Relaxed structures: Rh3Ni4

Films of Rh3Ni4 were cut with (001) or (101) faces. Each has the bulk's composition, and bare surfaces. Indices refer to the conventional cell of the ordered crystal (I4/mmm). On the cubic axes of the simpler crystal in which Ni and Rh aren't told apart, (001) is of the type {100} and (101) is of the type {771}. The in-plane lattice was held at the bulk's, and all atoms relaxed.

The (001) surface of Rh3Ni4 (I4/mmm), 12.2 Å film, spin-polarized, relaxed in r2SCAN:
7
Lattice="2.6136 0 0 0 2.6136 0 0 0 23.3453" pbc="T T F"
Rh 0 0 6.483
Ni 1.307 1.307 8.214
Ni 0 0 9.879
Rh 1.307 1.307 11.673
Ni 0 0 13.467
Ni 1.307 1.307 15.132
Rh 0 0 16.862

The (001) surface of Rh3Ni4 (I4/mmm), 12.2 Å film, spin-polarized, relaxed in PBEsol:
7
Lattice="2.6067 0 0 0 2.6067 0 0 0 23.3453" pbc="T T F"
Rh 0 0 6.533
Ni 1.303 1.303 8.254
Ni 0 0 9.9
Rh 1.303 1.303 11.673
Ni 0 0 13.445
Ni 1.303 1.303 15.092
Rh 0 0 16.813

The (101) surface of Rh3Ni4 (I4/mmm), 7.8 Å film, spin-polarized, relaxed in r2SCAN:
21
Lattice="2.6136 0 0 -1.3068 12.5394 0 0 0 20.4018" pbc="T T F"
Ni 1.307 1.654 6.71
Rh 1.307 4.97 6.914
Ni 1.307 8.861 7.424
Rh 1.307 12.237 7.606
Ni 0 3.147 8.042
Rh 0 6.888 8.221
Ni 0 10.325 8.769
Ni 1.307 1.339 9.091
Rh 1.307 4.806 9.468
Ni 1.307 8.521 9.844
Rh 1.307 11.977 10.201
Ni 0 2.894 10.558
Rh 0 6.608 10.934
Ni 0 10.076 11.311
Ni 1.307 1.089 11.633
Rh 1.307 4.527 12.181
Ni 1.307 8.267 12.36
Rh 1.307 11.716 12.796
Ni 0 2.553 12.978
Rh 0 6.444 13.487
Ni 0 9.76 13.692

The (101) surface of Rh3Ni4 (I4/mmm), 7.8 Å film, spin-polarized, relaxed in PBEsol:
21
Lattice="2.6067 0 0 -1.3033 12.3063 0 0 0 20.4018" pbc="T T F"
Ni 1.303 1.611 6.736
Rh 1.303 4.899 6.921
Ni 1.303 8.684 7.437
Rh 1.303 11.973 7.615
Ni 0 3.084 8.063
Rh 0 6.741 8.264
Ni 0 10.13 8.785
Ni 1.303 1.318 9.095
Rh 1.303 4.742 9.457
Ni 1.303 8.356 9.835
Rh 1.303 11.754 10.201
Ni 0 2.846 10.567
Rh 0 6.46 10.945
Ni 0 9.884 11.307
Ni 1.303 1.072 11.617
Rh 1.303 4.461 12.138
Ni 1.303 8.118 12.338
Rh 1.303 11.536 12.787
Ni 0 2.518 12.965
Rh 0 6.303 13.481
Ni 0 9.591 13.666
